Relaxed structures from a DFT study of Zn on Al's site in Al2O3 (R-3c)

They can include metastable forms and reference structures, such as a clean host or a free molecule. Learned potentials proposed many of the starting structures, and made any amorphous part.

A periodic cell (Al31O48Zn, charge -3), relaxed in DD-RSH-CAM:
80
Lattice="-4.7595 -8.2436 0 -9.5189 0 0 -4.7595 -2.7479 -8.6638" pbc="T T T"
Al -14.277 -8.243 -8.425
Al -9.52 -8.202 -8.448
Al -11.86 -4.142 -8.448
Al -7.175 -4.144 -8.448
Zn -4.759 -2.747 -7.745
O -13.426 -9.585 -7.587
O -11.168 -8.356 -7.574
O -15.865 -8.308 -7.587
O -13.542 -6.834 -7.586
O -8.776 -6.724 -7.585
O -10.955 -5.525 -7.585
O -6.214 -5.495 -7.573
O -13.394 -4.502 -7.55
O -8.824 -4.237 -7.585
O -11.171 -2.634 -7.574
O -6.721 -2.635 -7.551
O -8.44 -9.349 -7.55
Al -11.921 -6.884 -6.727
Al -7.115 -6.883 -6.727
Al -9.519 -2.722 -6.727
Al -9.519 -5.496 -6.274
Al -11.846 -9.651 -6.222
Al -16.714 -9.646 -6.221
Al -14.274 -5.433 -6.222
O -15.015 -9.728 -5.393
O -12.627 -8.143 -5.393
O -7.857 -8.102 -5.389
O -15.194 -6.864 -5.393
O -10.434 -6.86 -5.42
O -12.606 -5.635 -5.389
O -7.879 -5.608 -5.421
O -10.244 -4.023 -5.42
O -8.093 -2.752 -5.389
O -10.294 -9.662 -5.331
O -5.524 -4.087 -5.33
O -12.738 -2.742 -5.33
Al -9.525 -8.243 -4.57
Al -11.895 -4.117 -4.569
Al -7.137 -4.128 -4.57
Al -14.279 -8.244 -4.466
Al -4.759 -2.749 -4.302
Al -11.906 -6.871 -4.088
Al -7.134 -6.876 -4.088
Al -9.516 -2.74 -4.087
O -10.945 -8.218 -3.255
O -6.45 -5.369 -3.256
O -3.831 -4.13 -3.264
O -11.161 -2.899 -3.255
O -6.419 -2.86 -3.264
O -4.027 -1.252 -3.264
O -6.235 -8.243 -3.247
O -13.538 -6.965 -3.247
O -8.788 -6.965 -3.249
O -11.158 -5.391 -3.249
O -8.61 -4.129 -3.249
O -8.783 -1.277 -3.246
Al -4.77 -5.487 -2.45
Al -9.519 -5.496 -2.394
Al -7.126 -1.371 -2.45
Al -2.383 -1.387 -2.45
Al -9.522 -8.258 -1.945
Al -11.91 -4.112 -1.945
Al -7.125 -4.117 -1.945
Al -14.276 -8.244 -1.527
O -12.385 -8.348 -1.182
O -5.617 -6.557 -1.184
O -10.554 -1.585 -1.181
O -7.884 -8.364 -1.115
O -10.225 -6.752 -1.09
O -12.819 -5.479 -1.115
O -8.078 -5.479 -1.09
O -10.252 -4.258 -1.09
O -5.486 -4.182 -1.087
O -3.157 -2.665 -1.086
O -7.855 -2.648 -1.116
O -5.635 -1.403 -1.087
Al -7.187 -6.867 -0.223
Al -11.871 -6.83 -0.222
Al -9.498 -2.79 -0.223
Al -4.76 -2.749 -0.24

A periodic cell (Al31O48Zn, charge +1, net moment 2 μB), relaxed in HSE06:
80
Lattice="-4.7595 -8.2436 0 -9.5189 0 0 -4.7595 -2.7479 -8.6638" pbc="T T T"
Al -14.273 -8.247 -8.435
Al -9.516 -8.226 -8.43
Al -11.869 -4.123 -8.434
Al -7.154 -4.133 -8.431
O -13.369 -9.613 -7.585
O -8.53 -9.537 -7.601
O -11.157 -8.372 -7.574
O -15.907 -8.332 -7.59
O -13.533 -6.767 -7.59
O -8.781 -6.745 -7.587
O -10.968 -5.505 -7.585
O -6.199 -5.484 -7.577
O -13.5 -4.31 -7.564
O -8.798 -4.235 -7.587
O -11.175 -2.628 -7.578
O -6.503 -2.638 -7.591
Al -7.136 -6.853 -6.751
Zn -4.756 -2.731 -6.784
Al -11.876 -6.882 -6.745
Al -9.525 -2.756 -6.749
Al -16.625 -9.569 -6.299
Al -11.93 -9.621 -6.277
Al -14.249 -5.553 -6.287
Al -9.518 -5.497 -6.265
O -10.284 -9.751 -5.354
O -15.006 -9.729 -5.424
O -12.626 -8.138 -5.418
O -7.861 -8.13 -5.419
O -15.195 -6.873 -5.421
O -10.435 -6.88 -5.42
O -12.62 -5.62 -5.415
O -7.867 -5.607 -5.419
O -10.249 -4.018 -5.417
O -8.068 -2.752 -5.415
O -5.465 -4.082 -5.319
O -12.779 -2.715 -5.341
Al -14.276 -8.246 -4.57
Al -9.496 -8.217 -4.559
Al -11.867 -4.179 -4.547
Al -7.211 -4.124 -4.538
Al -11.9 -6.89 -4.097
Al -7.129 -6.874 -4.103
Al -9.533 -2.737 -4.102
Al -4.768 -2.737 -4.013
O -10.972 -8.256 -3.258
O -6.213 -8.24 -3.253
O -13.545 -6.987 -3.252
O -8.783 -6.978 -3.257
O -11.17 -5.393 -3.256
O -6.4 -5.375 -3.273
O -11.182 -2.855 -3.267
O -8.796 -1.264 -3.252
O -8.606 -4.118 -3.25
O -3.837 -4.125 -3.242
O -6.422 -2.864 -3.231
O -4.026 -1.256 -3.244
Al -9.517 -5.498 -2.414
Al -4.753 -5.506 -2.405
Al -7.152 -1.371 -2.406
Al -2.373 -1.363 -2.405
Al -14.277 -8.243 -1.927
Al -9.517 -8.245 -1.92
Al -11.907 -4.123 -1.916
Al -7.137 -4.111 -1.904
O -12.628 -8.361 -1.08
O -7.869 -8.358 -1.095
O -10.246 -6.758 -1.094
O -5.483 -6.759 -1.084
O -12.82 -5.492 -1.096
O -8.056 -5.494 -1.093
O -10.248 -4.233 -1.098
O -5.487 -4.235 -1.085
O -7.873 -2.632 -1.083
O -3.106 -2.636 -1.086
O -10.44 -1.369 -1.08
O -5.682 -1.375 -1.086
Al -11.895 -6.862 -0.265
Al -7.14 -6.872 -0.258
Al -9.528 -2.757 -0.272
Al -4.757 -2.749 -0.242

A periodic cell (Al31O48Zn, net moment 1 μB), relaxed in HSE06:
80
Lattice="-4.7595 -8.2436 0 -9.5189 0 0 -4.7595 -2.7479 -8.6638" pbc="T T T"
Al -14.282 -8.246 -8.423
Al -9.515 -8.223 -8.423
Al -11.873 -4.139 -8.439
Al -7.151 -4.131 -8.426
O -13.398 -9.612 -7.581
O -8.54 -9.507 -7.579
O -11.165 -8.363 -7.573
O -15.91 -8.343 -7.581
O -13.547 -6.789 -7.582
O -8.779 -6.743 -7.581
O -10.964 -5.511 -7.588
O -6.211 -5.487 -7.574
O -13.482 -4.362 -7.622
O -8.804 -4.233 -7.587
O -11.188 -2.641 -7.578
O -6.544 -2.614 -7.601
Zn -4.756 -2.783 -6.913
Al -11.9 -6.871 -6.747
Al -7.125 -6.868 -6.742
Al -9.544 -2.754 -6.737
Al -11.969 -9.622 -6.312
Al -14.274 -5.48 -6.252
Al -9.512 -5.493 -6.262
Al -16.674 -9.619 -6.245
O -15.009 -9.733 -5.41
O -12.63 -8.133 -5.419
O -7.86 -8.12 -5.409
O -15.192 -6.867 -5.409
O -10.433 -6.862 -5.413
O -12.617 -5.611 -5.414
O -7.863 -5.608 -5.414
O -10.25 -4.012 -5.418
O -5.488 -4.044 -5.353
O -8.071 -2.749 -5.411
O -10.349 -9.647 -5.291
O -12.792 -2.706 -5.332
Al -14.278 -8.249 -4.575
Al -11.888 -4.119 -4.567
Al -7.136 -4.119 -4.573
Al -9.466 -8.17 -4.534
Al -11.903 -6.86 -4.109
Al -7.108 -6.856 -4.093
Al -4.725 -2.786 -4.107
Al -9.513 -2.749 -4.091
O -10.979 -8.268 -3.277
O -11.16 -5.388 -3.254
O -8.588 -4.126 -3.254
O -6.393 -2.858 -3.261
O -8.785 -1.262 -3.25
O -6.208 -8.244 -3.247
O -13.538 -6.986 -3.249
O -8.776 -6.971 -3.249
O -6.403 -5.392 -3.224
O -3.817 -4.134 -3.232
O -11.148 -2.864 -3.228
O -4.03 -1.255 -3.247
Al -9.514 -5.494 -2.406
Al -4.742 -5.505 -2.397
Al -7.142 -1.404 -2.408
Al -2.376 -1.375 -2.411
Al -9.512 -8.259 -1.915
Al -14.271 -8.25 -1.926
Al -11.889 -4.12 -1.925
Al -7.128 -4.14 -1.934
O -12.621 -8.361 -1.08
O -7.872 -8.362 -1.104
O -10.251 -6.773 -1.096
O -5.477 -6.768 -1.07
O -12.81 -5.492 -1.095
O -8.06 -5.508 -1.091
O -10.238 -4.243 -1.087
O -5.481 -4.24 -1.08
O -7.855 -2.66 -1.113
O -3.105 -2.637 -1.08
O -10.434 -1.37 -1.07
O -5.678 -1.381 -1.087
Al -7.144 -6.881 -0.265
Al -11.896 -6.859 -0.234
Al -9.501 -2.764 -0.245
Al -4.753 -2.756 -0.239

A periodic cell (Al31O48Zn, charge +1, net moment 2 μB), relaxed in DD-RSH-CAM:
80
Lattice="-4.7595 -8.2436 0 -9.5189 0 0 -4.7595 -2.7479 -8.6638" pbc="T T T"
Al -14.259 -8.24 -8.425
Al -9.506 -8.199 -8.44
Al -11.875 -4.127 -8.41
Al -7.174 -4.133 -8.437
O -13.381 -9.604 -7.576
O -8.467 -9.461 -7.632
O -11.142 -8.387 -7.57
O -15.878 -8.297 -7.59
O -13.516 -6.783 -7.587
O -8.776 -6.727 -7.59
O -10.963 -5.513 -7.581
O -6.19 -5.468 -7.566
O -8.81 -4.238 -7.586
O -11.176 -2.617 -7.568
O -6.579 -2.642 -7.611
O -13.488 -4.323 -7.548
Zn -4.779 -2.649 -7.079
Al -11.859 -6.906 -6.741
Al -7.131 -6.831 -6.743
Al -9.515 -2.752 -6.745
Al -16.578 -9.51 -6.346
Al -14.209 -5.585 -6.326
Al -9.522 -5.501 -6.266
Al -11.899 -9.649 -6.25
O -10.249 -9.8 -5.362
O -14.997 -9.725 -5.419
O -12.613 -8.148 -5.408
O -7.852 -8.129 -5.422
O -15.187 -6.865 -5.422
O -10.435 -6.893 -5.419
O -12.612 -5.629 -5.407
O -7.877 -5.614 -5.411
O -10.24 -4.026 -5.402
O -8.069 -2.768 -5.397
O -12.66 -2.711 -5.289
O -5.497 -4.147 -5.249
Al -9.508 -8.255 -4.582
Al -14.272 -8.241 -4.571
Al -11.835 -4.229 -4.514
Al -7.274 -4.149 -4.492
Al -11.898 -6.913 -4.09
Al -7.138 -6.887 -4.1
Al -9.541 -2.725 -4.097
Al -4.822 -2.707 -4.017
O -6.214 -8.242 -3.252
O -8.793 -6.987 -3.259
O -6.42 -5.377 -3.26
O -3.861 -4.118 -3.278
O -11.194 -2.86 -3.263
O -4.023 -1.267 -3.262
O -10.973 -8.262 -3.24
O -13.549 -6.991 -3.248
O -11.173 -5.404 -3.243
O -8.632 -4.12 -3.232
O -6.45 -2.873 -3.222
O -8.803 -1.258 -3.243
Al -9.522 -5.51 -2.399
Al -4.755 -5.501 -2.413
Al -7.162 -1.373 -2.389
Al -2.381 -1.355 -2.401
Al -14.285 -8.238 -1.931
Al -9.53 -8.241 -1.932
Al -11.899 -4.106 -1.908
Al -7.14 -4.115 -1.885
O -12.638 -8.358 -1.068
O -7.887 -8.363 -1.115
O -5.482 -6.758 -1.073
O -10.246 -6.75 -1.093
O -12.822 -5.471 -1.125
O -8.061 -5.499 -1.085
O -10.245 -4.226 -1.091
O -5.484 -4.234 -1.083
O -7.868 -2.631 -1.077
O -3.111 -2.629 -1.085
O -10.445 -1.367 -1.077
O -5.69 -1.372 -1.082
Al -11.895 -6.843 -0.29
Al -9.516 -2.745 -0.264
Al -7.159 -6.884 -0.246
Al -4.765 -2.739 -0.238

A periodic cell (Al31O48Zn, net moment 1 μB), relaxed in DD-RSH-CAM:
80
Lattice="-4.7595 -8.2436 0 -9.5189 0 0 -4.7595 -2.7479 -8.6638" pbc="T T T"
Al -14.29 -8.245 -8.421
Al -9.517 -8.224 -8.419
Al -11.871 -4.147 -8.441
Al -7.153 -4.132 -8.426
O -13.412 -9.615 -7.588
O -8.545 -9.508 -7.582
O -11.173 -8.368 -7.568
O -15.915 -8.345 -7.575
O -13.546 -6.806 -7.575
O -8.78 -6.741 -7.579
O -10.957 -5.515 -7.587
O -6.211 -5.489 -7.576
O -13.467 -4.404 -7.638
O -8.807 -4.237 -7.586
O -11.195 -2.641 -7.575
O -6.554 -2.606 -7.612
Zn -4.746 -2.827 -6.966
Al -11.899 -6.869 -6.742
Al -7.126 -6.868 -6.74
Al -9.555 -2.759 -6.739
Al -12.01 -9.617 -6.342
Al -14.272 -5.489 -6.256
Al -9.511 -5.494 -6.261
Al -16.688 -9.62 -6.241
O -15.014 -9.736 -5.41
O -12.633 -8.135 -5.42
O -7.871 -8.117 -5.399
O -15.198 -6.872 -5.406
O -10.431 -6.856 -5.403
O -12.616 -5.616 -5.41
O -7.86 -5.608 -5.412
O -10.244 -4.008 -5.418
O -5.483 -4.041 -5.358
O -8.073 -2.741 -5.417
O -10.366 -9.607 -5.283
O -12.798 -2.715 -5.333
Al -14.279 -8.25 -4.573
Al -11.88 -4.122 -4.568
Al -7.127 -4.114 -4.583
Al -9.465 -8.136 -4.496
Al -11.902 -6.859 -4.099
Al -7.102 -6.85 -4.091
Al -4.705 -2.807 -4.102
Al -9.512 -2.745 -4.09
O -10.968 -8.245 -3.259
O -11.155 -5.383 -3.251
O -8.577 -4.122 -3.259
O -6.383 -2.845 -3.28
O -8.783 -1.259 -3.25
O -6.205 -8.242 -3.246
O -13.541 -6.989 -3.247
O -8.768 -6.962 -3.236
O -6.399 -5.383 -3.224
O -3.808 -4.139 -3.23
O -11.15 -2.865 -3.229
O -4.033 -1.253 -3.249
Al -9.511 -5.485 -2.4
Al -4.737 -5.506 -2.397
Al -7.134 -1.392 -2.413
Al -2.377 -1.373 -2.409
Al -14.269 -8.253 -1.925
Al -9.523 -8.257 -1.903
Al -11.888 -4.121 -1.924
Al -7.124 -4.14 -1.936
O -12.624 -8.366 -1.076
O -7.876 -8.364 -1.109
O -10.251 -6.765 -1.087
O -5.474 -6.764 -1.076
O -12.814 -5.491 -1.095
O -8.058 -5.507 -1.09
O -10.236 -4.244 -1.088
O -5.477 -4.243 -1.08
O -7.846 -2.658 -1.127
O -3.104 -2.635 -1.079
O -10.435 -1.373 -1.07
O -5.68 -1.383 -1.081
Al -7.141 -6.886 -0.278
Al -11.902 -6.858 -0.228
Al -9.493 -2.771 -0.249
Al -4.752 -2.758 -0.236
